ZrSi3Se8 (P-4m2)

This crystal was derived from ZrTi3O8 (P-4m2; itself made from TiO2 by substitution) by replacing O by Se, then replacing Ti by Si.

We optimised the atoms and lattice with plane-wave PBEsol in VASP, keeping the symmetry. For comparison we relaxed it with the machine-learned potential MACE-MPA-0.

Computing times, on virtual CPUs of a shared server
Method | k-points | One run
PBEsol (VASP) | 6×6×3 | 3.3 min on 1 CPU
MACE-MPA-0 | n/a | under 1 s on 1 CPU
One run is the wall time to compute the 12-atom cell from scratch, at fixed geometry with those k-points, plus any analysis of its bands, orbitals and charges, which differs between methods.

A machine-learned potential finds that this structure, once disturbed, distorts and gains at least 244 meV per atom. The density of states is a broadened average over interpolated bands, and can be 20% or more from the value at the Fermi level itself.

data_ZrSi3Se8
_symmetry_space_group_name_H-M 'P-4m2'
_symmetry_Int_Tables_number 115
_cell_length_a 5.033
_cell_length_b 5.033
_cell_length_c 11.499
_cell_angle_alpha 90
_cell_angle_beta 90
_cell_angle_gamma 90
loop_
_atom_site_label
_atom_site_fract_x
_atom_site_fract_y
_atom_site_fract_z
Se1 0.5 0.5 0.229
Se2 0 0.5 0.0679
Se3 0 0.5 0.4759
Se4 0 0 0.2985
Si1 0 0.5 0.2748
Si2 0 0 0.5
Zr1 0.5 0.5 0

At 0 K, MACE-MPA-0 finds it unstable, with imaginary vibration at the zone centre (down to 182i cm⁻¹).

Property | PBEsol | MACE-MPA-0
Formation energy (eV/atom) | −0.345 | −0.305
Volume per atom (Å³) | 24.27 | 25.44
Density of states within 0.4 eV of E_F (states/eV per atom) | 0.19 | n/a

It has no band gap in PBEsol, and the states at the Fermi level are mainly Se p.